Relaxed structures: Lu2MoO6

In Lu2MoO6, one Lu atom in 8 was replaced by Sc, Y or Zr. All runs used one cell of 36 atoms, in which the atoms and the lattice relaxed.

Sc substituting for Lu in Lu2MoO6 (I-42m), 1 in 8, relaxed in HSE06:
36
Lattice="-0.0136 8.0021 0.0005 8.0021 -0.0136 0.0005 -1.9976 -1.9976 -7.5301" pbc="T T T"
Mo 6 -2.008 -7.52
Mo 2 1.992 -7.52
O 1.054 -1.007 -6.473
O -1.057 1.008 -6.478
O 5.002 2.937 -6.477
O 2.988 5.048 -6.472
O 5.031 -1.021 -6.444
O 2.987 1.023 -6.444
O 1.018 2.955 -6.436
O -1.052 5.026 -6.436
Lu -0.012 0.013 -4.738
Lu 4.016 0.009 -4.718
Lu -0.021 3.987 -4.727
Lu 4.007 3.983 -4.738
O 1.999 0.009 -3.765
O 1.997 3.988 -3.769
O -0.02 6.005 -3.769
O 4.003 5.994 -3.764
O 6.006 0.039 -3.722
O -0.054 1.996 -3.727
O 4.047 1.998 -3.722
O 5.991 3.941 -3.727
Lu 1.997 1.998 -2.775
Sc 5.997 1.989 -2.843
Lu 1.992 6 -2.788
Lu 5.992 5.991 -2.775
O 0.988 0.964 -1.063
O 5.009 1.001 -1.134
O 3.01 3.023 -1.062
O 6.987 2.979 -1.14
O 0.941 4.948 -1.09
O 4.958 4.983 -1.062
O 3.038 7.045 -1.081
O 7.018 7.004 -1.062
Mo 4.042 0.034 -0.026
Mo 7.954 3.946 -0.034

Sc substituting for Lu in Lu2MoO6 (I-42m), 1 in 8, relaxed in PBEsol:
36
Lattice="-0.0121 7.9487 0.0007 7.9487 -0.0121 0.0007 -1.9849 -1.9849 -7.4983" pbc="T T T"
Mo 5.959 -1.993 -7.489
Mo 1.987 1.978 -7.489
O 1.03 -0.985 -6.432
O 4.979 -0.996 -6.409
O -1.033 0.986 -6.437
O 2.985 0.998 -6.409
O 4.954 2.935 -6.436
O 0.998 2.95 -6.396
O -1.03 4.978 -6.396
O 2.983 4.998 -6.431
Lu -0.011 0.012 -4.714
Lu 3.989 0.008 -4.694
Lu -0.02 3.96 -4.701
Lu 3.98 3.957 -4.713
O 1.984 3.964 -3.753
O -0.017 5.964 -3.753
O 1.986 0.007 -3.749
O 5.966 0.035 -3.708
O -0.049 1.983 -3.713
O 4.015 1.985 -3.708
O 5.951 3.92 -3.712
O 3.975 5.954 -3.749
Lu 1.983 1.985 -2.771
Sc 5.957 1.976 -2.83
Lu 1.98 5.96 -2.78
Lu 5.953 5.952 -2.77
O 6.93 2.949 -1.151
O 0.997 0.973 -1.07
O 4.989 1.008 -1.143
O 2.975 2.989 -1.07
O 0.954 4.934 -1.091
O 4.941 4.966 -1.069
O 6.957 6.943 -1.069
O 3.001 6.982 -1.083
Mo 4.014 0.034 -0.025
Mo 7.902 3.922 -0.033

Sc substituting for Lu in Lu2MoO6 (I-42m), 1 in 8, relaxed in r2SCAN:
36
Lattice="-0.012 7.9788 0.0007 7.9788 -0.012 0.0007 -1.9924 -1.9924 -7.5233" pbc="T T T"
Mo 5.981 -2.001 -7.514
Mo 1.995 1.986 -7.514
O 1.037 -0.995 -6.456
O -1.041 0.995 -6.461
O 4.979 2.943 -6.46
O 2.988 5.02 -6.455
O 5.003 -1.005 -6.433
O 2.99 1.007 -6.433
O 1.006 2.957 -6.421
O -1.038 5.002 -6.421
Lu -0.011 0.011 -4.731
Lu 4.003 0.008 -4.712
Lu -0.019 3.976 -4.719
Lu 3.995 3.973 -4.73
O 1.994 0.008 -3.762
O 1.991 3.978 -3.765
O -0.017 5.986 -3.765
O 3.991 5.977 -3.761
O 5.988 0.035 -3.722
O -0.048 1.991 -3.726
O 4.03 1.993 -3.722
O 5.974 3.935 -3.725
Lu 1.991 1.992 -2.778
Sc 5.98 1.984 -2.84
Lu 1.987 5.983 -2.788
Lu 5.976 5.974 -2.777
O 0.996 0.973 -1.071
O 5.001 1.006 -1.14
O 2.991 3.005 -1.07
O 6.961 2.966 -1.147
O 0.954 4.949 -1.092
O 4.956 4.979 -1.07
O 3.016 7.011 -1.083
O 6.988 6.975 -1.069
Mo 4.027 0.032 -0.024
Mo 7.934 3.939 -0.031

Y substituting for Lu in Lu2MoO6 (I-42m), 1 in 8, relaxed in HSE06:
36
Lattice="0.0078 8.0543 0.0001 8.0543 0.0078 0.0001 -2.0156 -2.0156 -7.5767" pbc="T T T"
Mo -1.993 2.03 -7.563
Mo 2.001 6.024 -7.566
O 1.023 -1.044 -6.489
O 5.06 -1.035 -6.503
O -1.022 1.043 -6.488
O 2.988 1.037 -6.503
O 1.039 2.997 -6.503
O 5.074 3.009 -6.488
O -1.026 5.063 -6.503
O 2.987 5.054 -6.489
Lu 0.004 -0.004 -4.768
Lu 4.022 -0.001 -4.776
Lu 0.009 4.032 -4.771
Lu 4.027 4.035 -4.768
O 2.014 -0.001 -3.789
O 6.038 -0.009 -3.804
O 0.017 2.016 -3.801
O 4.015 2.015 -3.804
O 2.017 4.032 -3.786
O 6.047 4.048 -3.801
O 0.008 6.04 -3.786
O 4.03 6.045 -3.789
Lu 2.016 2.015 -2.814
Y 6.043 2.02 -2.792
Lu 2.019 6.042 -2.81
Lu 6.046 6.047 -2.814
O 0.971 0.981 -1.085
O 4.987 0.964 -1.057
O 3.058 3.051 -1.085
O 7.098 3.075 -1.054
O 0.995 5.018 -1.074
O 5.012 5.002 -1.085
O 3.045 7.068 -1.077
O 7.082 7.089 -1.085
Mo 0.001 -0.001 -0.004
Mo 4.03 4.032 -0.004

Y substituting for Lu in Lu2MoO6 (I-42m), 1 in 8, relaxed in PBEsol:
36
Lattice="0.009 7.9993 0.0002 7.9993 0.009 0.0002 -2.0023 -2.0023 -7.5462" pbc="T T T"
Mo -1.975 2.02 -7.529
Mo 1.983 5.978 -7.532
O 0.997 -1.023 -6.45
O 5.011 -1.014 -6.465
O 2.981 1.016 -6.465
O 1.015 2.995 -6.468
O -1 5.01 -6.468
O 2.981 5.001 -6.45
O -0.996 1.022 -6.449
O 5.026 3.008 -6.449
Lu 3.994 -0.001 -4.753
Lu 0.004 -0.004 -4.743
Lu 0.01 4.005 -4.748
Lu 4 4.008 -4.743
O 2 -0.001 -3.774
O 5.996 -0.01 -3.792
O 0.02 2.004 -3.788
O 3.985 2.001 -3.792
O 2.004 4.004 -3.771
O 6.008 4.024 -3.788
O 0.009 5.999 -3.771
O 4.003 6.004 -3.774
Lu 2.003 2.002 -2.808
Y 6.002 2.007 -2.781
Lu 2.006 6.001 -2.805
Lu 6.006 6.007 -2.808
O 0.979 0.992 -1.093
O 4.966 0.971 -1.055
O 3.024 3.014 -1.094
O 7.036 3.041 -1.051
O 1.005 5.001 -1.084
O 4.996 4.983 -1.093
O 3.008 7.003 -1.086
O 7.018 7.028 -1.093
Mo 4.002 4.006 -0.005
Mo 0.011 7.997 -0.005

Y substituting for Lu in Lu2MoO6 (I-42m), 1 in 8, relaxed in r2SCAN:
36
Lattice="0.0098 8.0307 0.0002 8.0307 0.0098 0.0002 -2.0103 -2.0103 -7.5714" pbc="T T T"
Mo -1.981 2.029 -7.554
Mo 1.99 6.001 -7.557
O 1.005 -1.033 -6.475
O 5.035 -1.023 -6.491
O -1.004 1.031 -6.473
O 2.988 1.024 -6.491
O 1.025 3.002 -6.493
O 5.052 3.016 -6.473
O -1.008 5.035 -6.493
O 2.988 5.025 -6.475
Lu 0.005 -0.004 -4.761
Lu 4.009 -0.002 -4.772
Lu 0.011 4.022 -4.766
Lu 4.016 4.025 -4.761
O 2.008 -0.002 -3.786
O 6.019 -0.012 -3.806
O 0.022 2.012 -3.803
O 3.999 2.009 -3.806
O 2.012 4.021 -3.783
O 6.032 4.043 -3.802
O 0.01 6.023 -3.783
O 4.019 6.028 -3.786
Lu 2.011 2.01 -2.816
Y 6.026 2.016 -2.788
Lu 2.014 6.025 -2.812
Lu 6.03 6.031 -2.816
O 0.978 0.991 -1.094
O 4.979 0.969 -1.055
O 3.041 3.031 -1.094
O 7.071 3.06 -1.05
O 1.006 5.017 -1.082
O 5.011 4.998 -1.094
O 3.024 7.035 -1.086
O 7.051 7.061 -1.094
Mo 4.018 4.022 -0.005
Mo 0.012 8.028 -0.005

Zr substituting for Lu in Lu2MoO6 (I-42m), 1 in 8, spin-polarized, relaxed in HSE06:
36
Lattice="-0.0103 7.9814 -0.01 7.9814 -0.0103 -0.01 -1.9833 -1.9833 -7.5595" pbc="T T T"
Mo 2.075 2.034 -7.556
Mo -1.952 -1.91 -7.546
O 1.058 -1.003 -6.518
O 1.042 2.973 -6.503
O -1.023 5.038 -6.503
O 2.982 5.044 -6.528
O 5.015 -1.021 -6.444
O -1.043 1.031 -6.411
O 2.975 1.019 -6.444
O 5.017 2.942 -6.421
Lu 0.009 0.035 -4.796
Lu -0.016 3.98 -4.809
Lu 4.021 3.995 -4.806
Lu 4.009 0.013 -4.726
O 2 3.972 -3.871
O -0.024 5.996 -3.871
O 2.004 0.04 -3.758
O 4.026 5.99 -3.768
O 6.015 0.075 -3.704
O -0.064 2.015 -3.713
O 4.071 2.019 -3.704
O 6 3.922 -3.723
Lu 2.005 2.044 -2.768
Zr 6.01 2.014 -2.805
Lu 1.953 5.949 -2.815
Lu 6.029 5.99 -2.778
O 0.794 4.79 -1.32
O 4.903 0.907 -1.221
O 6.812 2.817 -1.151
O 3.105 3.089 -1.127
O 7.075 7.091 -1.137
O 1.045 1.072 -1.014
O 5.058 5.031 -1.024
O 2.942 6.938 -1.049
Mo 3.963 7.959 -0.053
Mo 7.888 3.892 -0.044

Zr substituting for Lu in Lu2MoO6 (I-42m), 1 in 8, spin-polarized, relaxed in PBEsol:
36
Lattice="-0.0178 7.9371 0.0011 7.9371 -0.0178 0.0011 -1.9808 -1.9808 -7.5287" pbc="T T T"
Mo 5.952 -1.996 -7.516
Mo 1.982 1.975 -7.516
O 1.027 -0.993 -6.449
O 4.973 -0.999 -6.424
O -1.033 0.991 -6.433
O 2.978 0.996 -6.424
O 0.994 2.943 -6.409
O 4.951 2.927 -6.432
O -1.034 4.971 -6.409
O 2.967 4.986 -6.448
Lu 0.01 -0.009 -4.763
Lu 3.951 3.969 -4.762
Lu 3.971 -0.006 -4.736
Lu -0.011 3.967 -4.747
O 1.984 0.016 -3.77
O 1.977 3.946 -3.775
O 3.975 5.943 -3.769
O -0.031 5.954 -3.775
O 5.959 0.053 -3.707
O -0.071 1.979 -3.714
O 4.03 1.981 -3.707
O 5.939 3.888 -3.713
Lu 1.978 1.981 -2.762
Zr 5.951 1.973 -2.799
Lu 1.969 5.947 -2.779
Lu 5.941 5.938 -2.76
O 4.997 1.02 -1.177
O 6.902 2.925 -1.178
O 0.981 0.982 -1.086
O 2.98 2.973 -1.085
O 0.941 4.919 -1.117
O 4.942 4.94 -1.085
O 6.933 6.939 -1.083
O 2.997 6.975 -1.117
Mo 4.007 0.029 -0.031
Mo 7.889 3.912 -0.021

Zr substituting for Lu in Lu2MoO6 (I-42m), 1 in 8, spin-polarized, relaxed in r2SCAN:
36
Lattice="-0.0052 7.9578 -0.0081 7.9578 -0.0052 -0.0081 -1.9804 -1.9804 -7.557" pbc="T T T"
Mo 2.079 2.039 -7.554
Mo -1.937 -1.898 -7.545
O 1.042 -0.99 -6.502
O 1.024 2.965 -6.485
O -1.017 5.006 -6.485
O 2.986 5.018 -6.51
O 4.987 -1.006 -6.435
O -1.027 1.021 -6.409
O 2.976 1.005 -6.435
O 4.998 2.95 -6.417
Lu 0.017 0.032 -4.788
Lu -0.015 3.966 -4.8
Lu 4.008 3.994 -4.796
Lu 3.989 0.008 -4.726
O 1.995 3.964 -3.869
O -0.018 5.977 -3.869
O 4.013 5.974 -3.756
O 1.997 0.037 -3.748
O 5.995 0.069 -3.721
O -0.056 2.007 -3.706
O 4.05 2.013 -3.721
O 5.983 3.92 -3.714
Lu 2.005 2.041 -2.771
Zr 5.982 2.001 -2.804
Lu 1.95 5.931 -2.812
Lu 6.017 5.981 -2.779
O 0.791 4.773 -1.324
O 4.871 0.889 -1.245
O 3.109 3.1 -1.158
O 7.076 7.085 -1.167
O 6.776 2.795 -1.123
O 1.071 1.104 -1.008
O 5.08 5.047 -1.016
O 2.9 6.882 -1.034
Mo 7.86 3.879 -0.039
Mo 3.94 7.922 -0.047
